Relaxed structures: EuI2

In EuI2, one I atom in 16 (3-fold site) was replaced by Se, Br or Te. All runs used one cell of 24 atoms, in which the atoms and the lattice relaxed.

Se substituting for I (3-fold site) in EuI2 (Pbca), 1 in 16, spin-polarized, relaxed in PBEsol:
24
Lattice="-7.6561 0.0434 -0.0294 -0.0304 0.0573 -8.0234 0.0845 -14.6368 0.1078" pbc="T T T"
Eu -5.658 -9.167 -7.694
Eu -5.892 -1.379 -7.57
I -2.573 -10.203 -7.16
I -1.213 -2.895 -7.153
I -7.616 -6.74 -6.239
I -3.769 -13.964 -5.996
I -3.855 -6.792 -5.88
I 0.056 -14.02 -5.663
I -5.071 -2.9 -4.867
I -6.399 -10.175 -4.774
Eu -1.736 -8.827 -4.425
Eu -2.133 -1.501 -4.427
Eu -5.974 -5.699 -3.599
Eu -5.482 -12.859 -3.251
I -1.3 -4.373 -3.18
I -2.454 -11.599 -3.064
I -3.929 -7.83 -2.151
I -7.519 -0.601 -2.208
I -0.09 -7.852 -1.815
I -3.679 -0.421 -1.786
I -5.073 -4.277 -0.861
Se -6.398 -11.702 -0.822
Eu -1.317 -12.932 -0.358
Eu -2.148 -5.726 -0.393

Br substituting for I (3-fold site) in EuI2 (Pbca), 1 in 16, spin-polarized, relaxed in PBEsol:
24
Lattice="-7.6864 0.0433 -0.0207 -0.0214 0.0425 -8.0433 0.0843 -14.727 0.0798" pbc="T T T"
Eu -5.609 -9.019 -7.657
Eu -5.933 -1.512 -7.575
I -2.584 -10.292 -7.192
I -1.241 -2.918 -7.184
I -7.629 -6.773 -6.231
I -3.787 -14.097 -6.07
I -3.826 -6.821 -5.888
I -7.613 -14.081 -5.774
I -6.408 -10.275 -4.831
I -5.074 -2.922 -4.837
Eu -1.722 -8.899 -4.445
Eu -2.109 -1.533 -4.43
Eu -5.973 -5.742 -3.597
Eu -5.47 -13.007 -3.417
I -1.255 -4.383 -3.179
I -2.473 -11.701 -3.083
I -3.909 -7.889 -2.173
I -7.567 -0.504 -2.168
I -0.063 -7.92 -1.827
I -3.746 -0.459 -1.804
Br -6.46 -11.679 -0.874
I -5.081 -4.357 -0.841
Eu -2.124 -5.766 -0.415
Eu -1.512 -13.102 -0.339

Te substituting for I (3-fold site) in EuI2 (Pbca), 1 in 16, spin-polarized, relaxed in PBEsol:
24
Lattice="-7.6757 -0.0086 -0.0067 -0.0069 0.0086 -8.0898 -0.0166 -14.5476 0.0166" pbc="T T T"
Eu -5.611 -9.056 -7.688
Eu -5.962 -1.354 -7.697
I -1.238 -2.905 -7.262
I -2.544 -10.164 -7.234
I -7.639 -6.746 -6.268
I -3.886 -13.935 -6.197
I -3.85 -6.762 -5.909
I -0.104 -13.97 -5.802
I -5.141 -2.912 -4.971
I -6.417 -10.168 -4.81
Eu -1.726 -8.813 -4.464
Eu -2.167 -1.569 -4.515
Eu -6.006 -5.694 -3.615
Eu -5.573 -12.956 -3.475
I -2.559 -11.601 -3.193
I -1.35 -4.399 -3.23
I -7.611 -0.677 -2.269
I -3.943 -7.814 -2.181
I -3.713 -0.554 -1.857
I -0.089 -7.811 -1.828
I -5.136 -4.268 -0.871
Te -6.361 -11.807 -0.755
Eu -1.578 -12.932 -0.452
Eu -2.188 -5.704 -0.414
